Relaxed structures: HfZr3O8

Shear strain was applied to HfZr3O8 between [110] and [001]. The strain is the decrease of the right angle between them, in hundredths of a radian. Only the atoms relaxed in the strained cells.

HfZr3O8 (P-4m2), +1.8% shear strain between [110] and [001], relaxed in PBEsol (VASP):
{"group": "C2", "cell": {"a": 5.06, "b": 5.06, "c": 10.331, "beta": 91.03}, "sites": [["Hf", "2b", 0, 0.0061, 0.5], ["O", "4c", 0.2469, 0.2488, 0.6475], ["O", "4c", 0.2476, 0.7489, 0.5996], ["O", "4c", 0.249, 0.7504, 0.8508], ["O", "4c", 0.2494, 0.2503, 0.8984], ["Zr", "2a", 0, 0.0037, 0], ["Zr", "4c", 0.0012, 0.4966, 0.2508]]}

HfZr3O8 (P-4m2), +3.6% shear strain between [110] and [001], relaxed in PBEsol (VASP):
{"group": "C2", "cell": {"a": 5.061, "b": 5.06, "c": 10.332, "beta": 92.06}, "sites": [["Hf", "2b", 0, 0.0118, 0.5], ["O", "4c", 0.2447, 0.2481, 0.6478], ["O", "4c", 0.2459, 0.7484, 0.5993], ["O", "4c", 0.2482, 0.7506, 0.8506], ["O", "4c", 0.2489, 0.2503, 0.8986], ["Zr", "2a", 0, 0.0072, 0], ["Zr", "4c", 0.0022, 0.4931, 0.2508]]}

HfZr3O8 (P-4m2), +5.4% shear strain between [110] and [001], relaxed in PBEsol (VASP):
{"group": "C2", "cell": {"a": 5.062, "b": 5.06, "c": 10.334, "beta": 93.09}, "sites": [["Hf", "2b", 0, 0.0164, 0.5], ["O", "4c", 0.2441, 0.2482, 0.6483], ["O", "4c", 0.2455, 0.7486, 0.5989], ["O", "4c", 0.248, 0.7506, 0.8503], ["O", "4c", 0.2489, 0.2499, 0.899], ["Zr", "2a", 0, 0.0107, 0], ["Zr", "4c", 0.0028, 0.4892, 0.2507]]}
